Orthorhombic Au4Pt3 from first principles

This crystal was derived from Rh4Pt3 (Imm2) by replacing Rh by Ru, then replacing Ru by Au.

Method
We optimised the atoms and lattice with plane-wave PBEsol in VASP, keeping the symmetry. We then ran r2SCAN (VASP) and GAM (VASP) on the result. For comparison we relaxed it with the machine-learned potential PET-OMat-S.

Computing times, on virtual CPUs of a shared Intel Xeon server
Method | k-points | One run
PBEsol (VASP) | 13×13×13 | 2.1 min on 8 CPUs
GAM (VASP) | 13×13×13 | 6.9 min on 2 CPUs
r2SCAN (VASP) | 13×13×13 | 5.8 min on 8 CPUs
PET-OMat-S | n/a | under 1 s on 1 CPU
One run is the wall time to compute the 7-atom cell from scratch, at fixed geometry with those k-points, plus any analysis of its bands, orbitals and charges, which differs between methods.

GAM is a nonseparable gradient functional of the Minnesota family, made for molecules, including those with transition metals. The density of states is a broadened average over interpolated bands, and can be 20% or more from the value at the Fermi level itself.

Structure
{"space_group": "Imm2 (No. 44)", "abc_angstrom": [2.821, 4.018, 19.878], "angles": [90, 90, 90], "sites": [["Au", "2a", 0, 0, 0.0058], ["Au", "2a", 0, 0, 0.8584], ["Au", "2a", 0, 0, 0.7164], ["Au", "2a", 0, 0, 0.4319], ["Pt", "2a", 0, 0, 0.5768], ["Pt", "2a", 0, 0, 0.287], ["Pt", "2a", 0, 0, 0.1455]]}

Properties
Property | Method and value
Formation energy (eV/atom) | PBEsol gives 0.049, PET-OMat-S gives 0.030
Volume per atom (Å³) | PBEsol gives 16.09, PET-OMat-S gives 16.85
Bulk modulus (GPa) | PET-OMat-S gives 175
Density of states at E_F (states/eV per atom) | PBEsol gives 0.77, r2SCAN gives 0.68, GAM gives 0.69

It has no band gap in PBEsol, and the states at the Fermi level are mainly Pt d.

Stability
At 0 K, PET-OMat-S finds no imaginary vibration in a supercell of 56 atoms. In PBEsol it is unstable against its elements.